Relaxed structures: Mg3In2Ga

Films of Mg3In2Ga with (010) faces were cut to different thicknesses. Each has the bulk's composition, and bare surfaces. Indices refer to the conventional cell of the ordered crystal (Cmmm). On the tetragonal axes of the simpler crystal in which Ga and In aren't told apart, (010) is of the type {110}. The in-plane lattice was held at the bulk's, and all atoms relaxed.

Mg3In2Ga (Cmmm), relaxed in PBEsol:
{"group": "Cmmm", "cell": {"a": 4.49, "b": 13.583, "c": 8.352}, "sites": [["Ga", "4j", 0, 0.1679, 0.5], ["In", "2b", 0, 0.5, 0], ["In", "2c", 0, 0.5, 0.5], ["In", "4i", 0, 0.1669, 0], ["Mg", "4k", 0, 0, 0.26], ["Mg", "8n", 0, 0.33, 0.2673]]}

The (010) surface of Mg3In2Ga (Cmmm), 6.8 Å film, relaxed in r2SCAN:
12
Lattice="8.5135 0 0 0 4.4857 0 0 0 17.6176" pbc="T T F"
In 0 2.243 6.396
Mg 2.26 0 6.495
Mg 6.254 0 6.495
Ga 4.257 2.243 6.734
In 0 0 8.809
In 4.257 0 8.809
Mg 2.097 2.243 8.809
Mg 6.416 2.243 8.809
Ga 4.257 2.243 10.884
Mg 2.26 0 11.122
Mg 6.254 0 11.122
In 0 2.243 11.222

The (010) surface of Mg3In2Ga (Cmmm), 6.8 Å film, relaxed in PBEsol:
12
Lattice="8.352 0 0 0 4.4897 0 0 0 17.6176" pbc="T T F"
In 0 2.245 6.413
Mg 2.214 0 6.476
Mg 6.138 0 6.476
Ga 4.176 2.245 6.75
In 0 0 8.809
In 4.176 0 8.809
Mg 2.057 2.245 8.809
Mg 6.295 2.245 8.809
Ga 4.176 2.245 10.867
Mg 2.214 0 11.142
Mg 6.138 0 11.142
In 0 2.245 11.205

The (010) surface of Mg3In2Ga (Cmmm), 13.6 Å film, relaxed in r2SCAN:
24
Lattice="8.5135 0 0 0 4.4857 0 0 0 24.4097" pbc="T T F"
In 0 2.243 6.385
Mg 2.411 0 6.491
Mg 6.102 0 6.491
Ga 4.257 2.243 6.712
In 0 0 8.614
Mg 2.179 2.243 8.806
Mg 6.334 2.243 8.806
In 4.257 0 8.927
In 0 2.243 11.048
Mg 2.216 0 11.109
Mg 6.298 0 11.109
Ga 4.257 2.243 11.182
Ga 4.257 0 13.228
Mg 2.216 2.243 13.301
Mg 6.298 2.243 13.301
In 0 0 13.361
In 4.257 2.243 15.483
Mg 2.179 0 15.604
Mg 6.334 0 15.604
In 0 2.243 15.796
Ga 4.257 0 17.697
Mg 2.411 2.243 17.918
Mg 6.102 2.243 17.918
In 0 0 18.025

The (010) surface of Mg3In2Ga (Cmmm), 13.6 Å film, relaxed in PBEsol:
24
Lattice="8.352 0 0 0 4.4897 0 0 0 24.4097" pbc="T T F"
Mg 2.307 0 6.425
Mg 6.045 0 6.425
In 0 2.245 6.38
Ga 4.176 2.245 6.671
In 0 0 8.642
Mg 2.133 2.245 8.789
Mg 6.219 2.245 8.789
In 4.176 0 8.852
Mg 2.195 0 11.102
Mg 6.158 0 11.102
In 0 2.245 11.068
Ga 4.176 2.245 11.134
In 0 0 13.342
Ga 4.176 0 13.275
Mg 2.195 2.245 13.308
Mg 6.158 2.245 13.308
Mg 2.133 0 15.62
Mg 6.219 0 15.62
In 4.176 2.245 15.558
In 0 2.245 15.768
Ga 4.176 0 17.739
In 0 0 18.03
Mg 2.307 2.245 17.985
Mg 6.045 2.245 17.985

The (010) surface of Mg3In2Ga (Cmmm), 20.4 Å film, relaxed in r2SCAN:
36
Lattice="8.5135 0 0 0 4.4857 0 0 0 31.2018" pbc="T T F"
In 0 2.243 6.461
Mg 2.351 0 6.585
Mg 6.162 0 6.585
Ga 4.257 2.243 6.83
In 0 0 8.732
Mg 2.151 2.243 8.885
Mg 6.363 2.243 8.885
In 4.257 0 8.99
In 0 2.243 11.116
Mg 2.218 0 11.175
Mg 6.296 0 11.175
Ga 4.257 2.243 11.17
Ga 4.257 0 13.341
Mg 2.268 2.243 13.331
Mg 6.246 2.243 13.331
In 0 0 13.375
Mg 2.21 0 15.601
Mg 6.304 0 15.601
In 0 2.243 15.601
In 4.257 2.243 15.601
In 0 0 17.827
Ga 4.257 0 17.861
Mg 2.268 2.243 17.871
Mg 6.246 2.243 17.871
Mg 2.218 0 20.027
Mg 6.296 0 20.027
Ga 4.257 2.243 20.032
In 0 2.243 20.086
In 4.257 0 22.212
Mg 2.151 2.243 22.317
Mg 6.363 2.243 22.317
In 0 0 22.47
Ga 4.257 2.243 24.372
Mg 2.351 0 24.617
Mg 6.162 0 24.617
In 0 2.243 24.741

The (010) surface of Mg3In2Ga (Cmmm), 20.4 Å film, relaxed in PBEsol:
36
Lattice="8.352 0 0 0 4.4897 0 0 0 31.2018" pbc="T T F"
In 0 2.245 6.432
Mg 2.262 0 6.499
Mg 6.09 0 6.499
Ga 4.176 2.245 6.779
In 0 0 8.734
Mg 2.099 2.245 8.847
Mg 6.253 2.245 8.847
In 4.176 0 8.912
In 0 2.245 11.118
Ga 4.176 2.245 11.109
Mg 2.19 0 11.152
Mg 6.163 0 11.152
Mg 2.23 2.245 13.315
Mg 6.122 2.245 13.315
In 0 0 13.363
Ga 4.176 0 13.356
Mg 2.16 0 15.601
Mg 6.192 0 15.601
In 0 2.245 15.601
In 4.176 2.245 15.601
In 0 0 17.839
Ga 4.176 0 17.846
Mg 2.23 2.245 17.887
Mg 6.122 2.245 17.887
Mg 2.19 0 20.05
Mg 6.163 0 20.05
In 0 2.245 20.084
Ga 4.176 2.245 20.093
In 4.176 0 22.29
Mg 2.099 2.245 22.355
Mg 6.253 2.245 22.355
In 0 0 22.468
Ga 4.176 2.245 24.423
Mg 2.262 0 24.703
Mg 6.09 0 24.703
In 0 2.245 24.77
